Relaxed structures: PtSe2

One point defect at a time was put into strained PtSe2: Se vacancy; Pt vacancy. The perfect cell has 27 atoms. Its lattice was held, and the atoms relaxed.

A neutral Pt vacancy in PtSe2 (P-3m1), under -2% of biaxial strain in the (0001) plane, 27-atom cell, relaxed in PBE+D3(BJ) (VASP):
{"group": "C2/m", "cell": {"a": 11.812, "b": 11.089, "c": 8.101, "beta": 94.96}, "sites": [["Pt", "4g", 0, 0.3325, 0], ["Pt", "4i", 0.168, 0.5, 0.3362], ["Pt", "8j", 0.1729, 0.1679, 0.3261], ["Se", "4i", 0.0306, 0, 0.2665], ["Se", "4i", 0.1434, 0.5, 0.0243], ["Se", "4i", 0.1849, 0.5, 0.6478], ["Se", "8j", 0.0251, 0.3316, 0.3108], ["Se", "8j", 0.1636, 0.1808, 0.0182], ["Se", "8j", 0.184, 0.1628, 0.6336]]}
